MnCoAsP7 (Cc)

The starting structure is that of MnP4 (Cc), with the Mn on one of its sites replaced by Co, and the P on one of its sites replaced by As.

Method
VASP relaxed the atoms and the lattice in PBE, with PBE PAW potentials (P, Mn_pv, Co, As), a 520 eV cutoff, Gaussian smearing of 0.1 eV and 6×6×3 k-points along the computed cell's own vectors. The spins are collinear and spin–orbit coupling is left out, so no moment has an orbital part. An atom's moment is the part within a sphere round it, so the atoms' moments needn't add up to the cell's.

Computing times, on virtual CPUs of a shared Intel Xeon server
Method | k-points | Work | Runs | Total CPU time
PBE (VASP) | 6×6×3 | 1 cell of 20 atoms, relaxed | 5 | 3.3 h
A total includes any relaxation, mostly from another method's geometry, and further runs for band edges, spin states, other properties or references, whose cells and meshes can differ.

The PBE formation energy is against the pure elements, each relaxed by the same method, and has no fitted corrections. In a test on known compounds, such values lay typically 0.05 eV per atom from measured enthalpies, and over 0.18 in one case of ten. It doesn't show whether the crystal is stable against other compounds.

Structure
The crystal is monoclinic (Cc). Its 20-atom cell in JSON:
{"lattice_angstrom": [[2.5602, -5.2675, 0.04], [2.5602, 5.2675, 0.04], [-0.5433, 0.0, 11.352]], "species": ["P", "P", "P", "P", "P", "P", "P", "P", "P", "P", "P", "P", "P", "P", "Mn", "Mn", "Co", "Co", "As", "As"], "fractional": [[0.5516, 0.0879, 0.799], [0.0879, 0.5516, 0.299], [0.9522, 0.4873, 0.7203], [0.4873, 0.9522, 0.2203], [0.6505, 0.793, 0.7276], [0.793, 0.6505, 0.2276], [0.2483, 0.3904, 0.7906], [0.3904, 0.2483, 0.2906], [0.0743, 0.8783, 0.9554], [0.8783, 0.0743, 0.4554], [0.4836, 0.6905, 0.5347], [0.6905, 0.4836, 0.0347], [0.3765, 0.5791, 0.9789], [0.5791, 0.3765, 0.4789], [0.0956, 0.9413, 0.7632], [0.9413, 0.0956, 0.2632], [0.5173, 0.0235, 0.0074], [0.0235, 0.5173, 0.5074], [0.1619, 0.977, 0.5613], [0.977, 0.1619, 0.0613]]}

Spin moments in μB, in the same order of atoms:
PBE: 0.00 0.00 0.00 0.00 0.00 0.00 0.00 0.00 0.00 0.00 0.00 0.00 0.00 0.00 0.00 0.00 0.00 0.00 0.00 0.00

Results
Property | Method and value
Net spin moment of the 20-atom cell | PBE gives 0.00 μB
Formation energy | PBE gives −0.292 eV/atom
Volume | PBE gives 15.32 Å³ per atom

In PBE the state given has no atom with a moment of 0.1 μB or more, and no gap or one of under 0.1 eV. Its spins started with sizes of 4 μB on Mn and 2.5 μB on Co. The crystal was first relaxed from a start with parallel spins, and two other patterns of signs were then tried at that geometry. Both ended with much the same moments as the first. An order that wasn't tried may lie lower. The relaxation kept the symmetry of the atoms and their starting spins. Any distortions of under 0.02 Å were then averaged out.